Relaxed structures: SrMg2Ag4

The outermost plane of Ag on both faces of a (100) film of SrMg2Ag4 was replaced by Zn, Pd or Au. The film has 21 atoms in its cell. They relaxed, at the in-plane lattice that an earlier step gave it.

A (100) film of SrMg2Ag4, about 11 Å thick (on the ordered crystal's own axes), relaxed in PBEsol:
21
Lattice="7.166 0 0 0 5.6262 0 0 0 22.9372" pbc="T T F"
Ag 2.175 0 6.612
Ag 4.99 0 6.612
Sr 3.583 2.813 7.741
Mg 0 1.39 7.997
Mg 0 4.237 7.997
Ag 2.198 0 9.323
Ag 4.968 0 9.323
Ag 1.416 2.813 10.074
Ag 5.75 2.813 10.074
Sr 0 0 11.469
Mg 3.583 1.407 11.469
Mg 3.583 4.219 11.469
Ag 1.416 2.813 12.864
Ag 5.75 2.813 12.864
Ag 2.198 0 13.615
Ag 4.968 0 13.615
Mg 0 1.39 14.94
Mg 0 4.237 14.94
Sr 3.583 2.813 15.196
Ag 2.175 0 16.325
Ag 4.99 0 16.325

A (100) film of SrMg2Ag4, about 11 Å thick (on the ordered crystal's own axes), relaxed in r2SCAN:
21
Lattice="7.166 0 0 0 5.6262 0 0 0 22.9372" pbc="T T F"
Ag 2.167 0 6.525
Ag 4.999 0 6.525
Sr 3.583 2.813 7.66
Mg 0 1.391 7.946
Mg 0 4.235 7.946
Ag 2.192 0 9.276
Ag 4.973 0 9.276
Ag 1.427 2.813 10.055
Ag 5.739 2.813 10.055
Sr 0 0 11.469
Mg 3.583 1.405 11.469
Mg 3.583 4.222 11.469
Ag 1.427 2.813 12.882
Ag 5.739 2.813 12.882
Ag 2.192 0 13.661
Ag 4.973 0 13.661
Mg 0 1.391 14.992
Mg 0 4.235 14.992
Sr 3.583 2.813 15.278
Ag 2.167 0 16.413
Ag 4.999 0 16.413

A (100) film of SrMg2Ag4, about 11 Å thick (on the ordered crystal's own axes), with Zn for the outermost Ag, relaxed in PBEsol:
21
Lattice="7.166 0 0 0 5.6262 0 0 0 22.7136" pbc="T T F"
Zn 2.259 0 6.616
Zn 4.907 0 6.616
Sr 3.583 2.813 7.642
Mg 0 1.397 7.9
Mg 0 4.229 7.9
Ag 2.199 0 9.204
Ag 4.967 0 9.204
Ag 1.421 2.813 9.965
Ag 5.745 2.813 9.965
Sr 0 0 11.357
Mg 3.583 1.407 11.357
Mg 3.583 4.219 11.357
Ag 1.421 2.813 12.749
Ag 5.745 2.813 12.749
Ag 2.199 0 13.51
Ag 4.967 0 13.51
Mg 0 1.397 14.814
Mg 0 4.229 14.814
Sr 3.583 2.813 15.072
Zn 2.259 0 16.098
Zn 4.907 0 16.098

A (100) film of SrMg2Ag4, about 11 Å thick (on the ordered crystal's own axes), with Zn for the outermost Ag, relaxed in r2SCAN:
21
Lattice="7.166 0 0 0 5.6262 0 0 0 22.7136" pbc="T T F"
Zn 2.254 0 6.564
Zn 4.912 0 6.564
Sr 3.583 2.813 7.554
Mg 0 1.397 7.825
Mg 0 4.229 7.825
Ag 2.195 0 9.171
Ag 4.971 0 9.171
Ag 1.427 2.813 9.942
Ag 5.739 2.813 9.942
Sr 0 0 11.357
Mg 3.583 1.405 11.357
Mg 3.583 4.221 11.357
Ag 1.427 2.813 12.771
Ag 5.739 2.813 12.771
Ag 2.195 0 13.543
Ag 4.971 0 13.543
Mg 0 1.397 14.888
Mg 0 4.229 14.888
Sr 3.583 2.813 15.159
Zn 2.254 0 16.149
Zn 4.912 0 16.149

A (100) film of SrMg2Ag4, about 11 Å thick (on the ordered crystal's own axes), with Pd for the outermost Ag, relaxed in PBEsol:
21
Lattice="7.166 0 0 0 5.6262 0 0 0 22.7136" pbc="T T F"
Pd 2.153 0 6.672
Pd 5.013 0 6.672
Sr 3.583 2.813 7.443
Mg 0 1.365 7.724
Mg 0 4.261 7.724
Ag 2.221 0 9.259
Ag 4.945 0 9.259
Ag 1.411 2.813 9.923
Ag 5.755 2.813 9.923
Sr 0 0 11.357
Mg 3.583 1.417 11.357
Mg 3.583 4.209 11.357
Ag 1.411 2.813 12.791
Ag 5.755 2.813 12.791
Ag 2.221 0 13.455
Ag 4.945 0 13.455
Mg 0 1.365 14.989
Mg 0 4.261 14.989
Sr 3.583 2.813 15.27
Pd 2.153 0 16.042
Pd 5.013 0 16.042

A (100) film of SrMg2Ag4, about 11 Å thick (on the ordered crystal's own axes), with Pd for the outermost Ag, relaxed in r2SCAN:
21
Lattice="7.166 0 0 0 5.6262 0 0 0 22.7136" pbc="T T F"
Pd 2.124 0 6.592
Pd 5.042 0 6.592
Sr 3.583 2.813 7.368
Mg 0 1.368 7.649
Mg 0 4.258 7.649
Ag 2.218 0 9.204
Ag 4.948 0 9.204
Ag 1.416 2.813 9.903
Ag 5.75 2.813 9.903
Sr 0 0 11.357
Mg 3.583 1.414 11.357
Mg 3.583 4.213 11.357
Ag 1.416 2.813 12.811
Ag 5.75 2.813 12.811
Ag 2.218 0 13.509
Ag 4.948 0 13.509
Mg 0 1.368 15.064
Mg 0 4.258 15.064
Sr 3.583 2.813 15.346
Pd 2.124 0 16.122
Pd 5.042 0 16.122

A (100) film of SrMg2Ag4, about 11 Å thick (on the ordered crystal's own axes), with Au for the outermost Ag, relaxed in PBEsol:
21
Lattice="7.166 0 0 0 5.6262 0 0 0 22.7136" pbc="T T F"
Au 2.176 0 6.58
Au 4.99 0 6.58
Sr 3.583 2.813 7.489
Mg 0 1.378 7.806
Mg 0 4.248 7.806
Ag 2.198 0 9.278
Ag 4.968 0 9.278
Ag 1.417 2.813 9.939
Ag 5.749 2.813 9.939
Sr 0 0 11.357
Mg 3.583 1.413 11.357
Mg 3.583 4.213 11.357
Ag 1.417 2.813 12.774
Ag 5.749 2.813 12.774
Ag 2.198 0 13.436
Ag 4.968 0 13.436
Mg 0 1.378 14.908
Mg 0 4.248 14.908
Sr 3.583 2.813 15.224
Au 2.176 0 16.134
Au 4.99 0 16.134

A (100) film of SrMg2Ag4, about 11 Å thick (on the ordered crystal's own axes), with Au for the outermost Ag, relaxed in r2SCAN:
21
Lattice="7.166 0 0 0 5.6262 0 0 0 22.7136" pbc="T T F"
Au 2.158 0 6.504
Au 5.008 0 6.504
Sr 3.583 2.813 7.39
Mg 0 1.379 7.745
Mg 0 4.247 7.745
Ag 2.195 0 9.238
Ag 4.971 0 9.238
Ag 1.429 2.813 9.914
Ag 5.737 2.813 9.914
Sr 0 0 11.357
Mg 3.583 1.409 11.357
Mg 3.583 4.217 11.357
Ag 1.429 2.813 12.8
Ag 5.737 2.813 12.8
Ag 2.195 0 13.476
Ag 4.971 0 13.476
Mg 0 1.379 14.969
Mg 0 4.247 14.969
Sr 3.583 2.813 15.324
Au 2.158 0 16.209
Au 5.008 0 16.209
